Relaxed structures: Sc2RuAl3

The amount of Cd in Sc2RuAl3 was varied, by putting it in place of one Al atom in cells of 36 and 12 atoms. In each cell the atoms and the lattice relaxed.

Sc2RuAl3 (P63/mmc), relaxed in HSE06:
{"group": "P6_3/mmc", "cell": {"a": 5.27, "c": 8.542}, "sites": [["Al", "6h", 0.1643, 0.3286, 0.75], ["Ru", "2a", 0, 0, 0], ["Sc", "4f", "1/3", "2/3", 0.0541]]}

Cd substituting for Al in Sc2RuAl3 (P63/mmc), 5.56% Cd, relaxed in r2SCAN:
{"group": "Amm2", "cell": {"a": 8.575, "b": 15.832, "c": 9.168}, "sites": [["Al", "2b", 0.5, 0, 0.4986], ["Al", "4d", 0, 0.0826, 0.5863], ["Al", "4d", 0, 0.0842, 0.0923], ["Al", "4d", 0, 0.1682, 0.3327], ["Al", "4d", 0, 0.249, 0.0846], ["Al", "4e", 0.5, 0.082, 0.7475], ["Al", "4e", 0.5, 0.0846, 0.2479], ["Al", "4e", 0.5, 0.1666, 0.0012], ["Al", "4e", 0.5, 0.2488, 0.2489], ["Cd", "2a", 0, 0, 0.8412], ["Ru", "4c", 0.2551, 0, 0.6537], ["Ru", "8f", 0.2502, 0.167, 0.1659], ["Sc", "4c", 0.1957, 0, 0.3359], ["Sc", "4c", 0.3069, 0, 0.0021], ["Sc", "8f", 0.1967, 0.1685, 0.8328], ["Sc", "8f", 0.305, 0.166, 0.4999]]}

Cd substituting for Al in Sc2RuAl3 (P63/mmc), 5.56% Cd, relaxed in PBEsol:
{"group": "Amm2", "cell": {"a": 8.509, "b": 15.77, "c": 9.133}, "sites": [["Al", "2a", 0, 0, 0.8352], ["Al", "4d", 0, 0.0821, 0.5857], ["Al", "4d", 0, 0.0844, 0.0853], ["Al", "4d", 0, 0.1666, 0.3324], ["Al", "4d", 0, 0.2491, 0.0843], ["Al", "4e", 0.5, 0.0827, 0.747], ["Al", "4e", 0.5, 0.0841, 0.242], ["Al", "4e", 0.5, 0.168, 0.0004], ["Al", "4e", 0.5, 0.2492, 0.2488], ["Cd", "2b", 0.5, 0, 0.4921], ["Ru", "4c", 0.2451, 0, 0.6794], ["Ru", "8f", 0.2498, 0.167, 0.1671], ["Sc", "4c", 0.1937, 0, 0.3315], ["Sc", "4c", 0.304, 0, 0.9977], ["Sc", "8f", 0.1956, 0.1659, 0.8334], ["Sc", "8f", 0.3033, 0.1683, 0.5005]]}

Cd substituting for Al in Sc2RuAl3 (P63/mmc), 5.56% Cd, relaxed in HSE06:
{"group": "Amm2", "cell": {"a": 8.579, "b": 15.817, "c": 9.162}, "sites": [["Al", "2b", 0.5, 0, 0.4986], ["Al", "4d", 0, 0.0826, 0.5871], ["Al", "4d", 0, 0.084, 0.0942], ["Al", "4d", 0, 0.1689, 0.3322], ["Al", "4d", 0, 0.2486, 0.0841], ["Al", "4e", 0.5, 0.0817, 0.7473], ["Al", "4e", 0.5, 0.085, 0.248], ["Al", "4e", 0.5, 0.1666, 0.0014], ["Al", "4e", 0.5, 0.2484, 0.249], ["Cd", "2a", 0, 0, 0.8405], ["Ru", "4c", 0.2552, 0, 0.6518], ["Ru", "8f", 0.2501, 0.1669, 0.165], ["Sc", "4c", 0.1972, 0, 0.3368], ["Sc", "4c", 0.306, 0, 0.0028], ["Sc", "8f", 0.1982, 0.1692, 0.8327], ["Sc", "8f", 0.3043, 0.1657, 0.5002]]}

Cd substituting for Al in Sc2RuAl3 (P63/mmc), 16.7% Cd, relaxed in r2SCAN:
12
Lattice="5.275 0 0 -2.6375 4.6246 0 0 0 8.6356" pbc="T T T"
Sc 0 3.079 0.435
Al 1.303 0.672 2.159
Al 3.972 0.672 2.159
Cd 2.638 2.989 2.159
Sc 0 3.079 3.883
Ru 0 0.126 4.365
Sc 2.638 1.52 4.805
Al 0 1.565 6.477
Al -1.346 3.887 6.477
Al 1.346 3.887 6.477
Sc 2.638 1.52 8.149
Ru 0 0.126 8.588

Cd substituting for Al in Sc2RuAl3 (P63/mmc), 16.7% Cd, relaxed in PBEsol:
12
Lattice="5.2513 0 0 -2.6257 4.6008 0 0 0 8.5737" pbc="T T T"
Sc 0 3.06 0.435
Al 1.301 0.674 2.143
Al 3.951 0.674 2.143
Cd 2.626 2.976 2.143
Sc 0 3.06 3.852
Ru 0 0.122 4.332
Sc 2.626 1.512 4.764
Al 0 1.562 6.43
Al -1.336 3.866 6.43
Al 1.336 3.866 6.43
Sc 2.626 1.512 8.097
Ru 0 0.122 8.528

Cd substituting for Al in Sc2RuAl3 (P63/mmc), 16.7% Cd, relaxed in HSE06:
12
Lattice="5.2715 0 0 -2.6357 4.6283 0 0 0 8.6346" pbc="T T T"
Sc 0 3.079 0.42
Al 1.302 0.662 2.159
Al 3.969 0.662 2.159
Cd 2.636 2.996 2.159
Sc 0 3.079 3.898
Ru 0 0.145 4.365
Sc 2.636 1.515 4.797
Al 0 1.567 6.476
Al -1.353 3.888 6.476
Al 1.353 3.888 6.476
Sc 2.636 1.515 8.155
Ru 0 0.145 8.587
